Computed properties of HgCdSeTe (Fmm2)

This crystal was modelled from HgZnSeTe (P-4m2; itself made from ZnTe by substitution) by replacing Zn by Cd, then rearranging the Se and Te atoms into a pattern of space group Fmm2.

We optimised the atoms and lattice with plane-wave r2SCAN in VASP, keeping the symmetry. We then ran the hybrid HSE06 (VASP) on the result. For comparison we relaxed it with PBEsol (VASP) and the machine-learned potential PET-OMat-S.

Computing times, on virtual CPUs of a shared Intel Xeon server
Method | k-points | One run
r2SCAN (VASP) | 4×4×4 | not given
r2SCAN (GPAW) | 4×4×4 | 82 min on 8 CPUs
PBEsol (VASP) | 4×4×4 | not given
HSE06 (VASP) | 2×2×2 | not given
PBE0-1/3 (VASP) | 2×2×2 | not given
PET-OMat-S | n/a | under 1 s on 1 CPU
One run is the wall time to compute the 16-atom cell from scratch, at fixed geometry with those k-points, plus any analysis of its bands, orbitals and charges, which differs between methods.

Spin-orbit coupling is left out of the properties listed below, though the crystal holds Hg and Te.

data_HgCdSeTe
_symmetry_space_group_name_H-M 'Fmm2'
_symmetry_Int_Tables_number 42
_cell_length_a 9.019
_cell_length_b 9.037
_cell_length_c 25.31
_cell_angle_alpha 90
_cell_angle_beta 90
_cell_angle_gamma 90
loop_
_atom_site_label
_atom_site_fract_x
_atom_site_fract_y
_atom_site_fract_z
Cd1 0 0.2592 0.4954
Cd2 0 0.2331 0.2544
Se1 0 0 0.9341
Te1 0 0 0.4328
Te2 0.25 0.25 0.0623
Se2 0 0 0.1904
Te3 0 0 0.6956
Se3 0.25 0.25 0.3116
Hg1 0.26 0 0.3705
Hg2 0.2499 0 0.1294

At 0 K, PET-OMat-S finds no imaginary vibration in a supercell of 64 atoms.

Property | r2SCAN | HSE06 | PBEsol | PET-OMat-S
Band gap (eV) | 0.14 | 0.57 | 0.00 | n/a
Formation energy (eV/atom) | −0.424 | n/a | −0.309 | −0.348
Volume per atom (Å³) | 32.23 | n/a | 31.41 | 33.42
Bulk modulus (GPa) | n/a | n/a | n/a | 37

The r2SCAN gap is so narrow that the bands may be crossed or inverted. PBE0-1/3 typically makes a semiconductor's gap 1.1 eV too wide. The hybrid PBE0-1/3 in the program VASP disagrees on the band gap, giving 1.54 eV.